YBiO2Te (P21/m)

YBiO2Te was built from LaBiO2Se (P21/m) by replacing Se by Te, then replacing La by Y.

Structure relaxed by PBEsol in the program VASP. Also run on that structure: the hybrid HSE06 (VASP) and WC (Quantum ESPRESSO). Relaxed separately: the machine-learned potential MACE-MPA-0.

Computing times, on virtual CPUs of a shared Intel Xeon server
Method | k-points | One run
PBEsol (VASP) | 5×8×5 | not given
WC (Quantum ESPRESSO) | 5×8×5 | 5.7 min on 16 CPUs
HSE06 (VASP) | 3×5×3 | not given
MACE-MPA-0 | n/a | under 1 s on 1 CPU
One run is the wall time to compute the 10-atom cell from scratch, at fixed geometry with those k-points, plus any analysis of its bands, orbitals and charges, which differs between methods.

Spin-orbit coupling is left out of the properties listed below, though the crystal holds Bi and Te. Optical values are for the mean permittivity over polarisations, from direct transitions, broadened by 0.1 eV or more, and lack excitons, local fields and phonons. They have a k-mesh of their own (8×12×8), which can leave them a few per cent off. For HSE06 they come from the transitions of PBEsol, all moved by the difference between the direct gaps, which can jump by a few tenths of an eV where that gap changes its k-point or its bands. The onset of absorption is not the band gap. In tests on known crystals, it was typically 23% too low in PBEsol and 8% too low in r2SCAN, but 9% too high with the hybrid HSE06. In tests on transparent crystals, the index at 589 nm was typically 11% too high in PBEsol and 6% too high in r2SCAN, and 3 or 4% off with the hybrid HSE06. In tests on known crystals, the index and extinction at 193 nm were typically 0.1 off, and at times 0.6. A method whose gap is too narrow can find absorption in a crystal that is really transparent at that wavelength.

The crystal is monoclinic (P21/m). Its primitive cell in POSCAR format:
YBiO2Te
1.0
6.9349 0 -0.0155
0 4.0421 0
-2.3521 0 7.4229
O Te Y Bi
4 2 2 2
Direct
0.9953 0.75 0.62
0.0047 0.25 0.38
0.983 0.75 0.1203
0.017 0.25 0.8797
0.5533 0.75 0.7436
0.4467 0.25 0.2564
0.1523 0.75 0.4121
0.8477 0.25 0.5879
0.1945 0.75 0.9438
0.8055 0.25 0.0562

Y has 4 O at 2.21 to 2.24 and 3 Te at 3.17 to 3.35 Å; Bi has 4 O at 2.29 to 2.48 Å.

Band gap (eV): PBEsol gives 1.27, HSE06 gives 1.98, WC gives 1.26
Formation energy (eV/atom): PBEsol gives −1.987, MACE-MPA-0 gives −2.029
Volume per atom (Å³): PBEsol gives 20.79, MACE-MPA-0 gives 21.69
Onset of strong absorption (10 per μm), in eV: PBEsol gives 2.46, HSE06 gives 3.16
Reflectance at 589 nm (%): PBEsol gives 34.6, HSE06 gives 27.9
Refractive index at 589 nm: PBEsol gives 3.85, HSE06 gives 3.24
Extinction coefficient at 193 nm: PBEsol gives 1.98, HSE06 gives 1.83
Bulk modulus (GPa): MACE-MPA-0 gives 58
Harmonic-mean electron mass (m_e): WC gives 0.832

In PBEsol the gap is indirect; the valence edge is mainly Te p.

At 0 K, MACE-MPA-0 finds no imaginary vibration in a supercell of 20 atoms.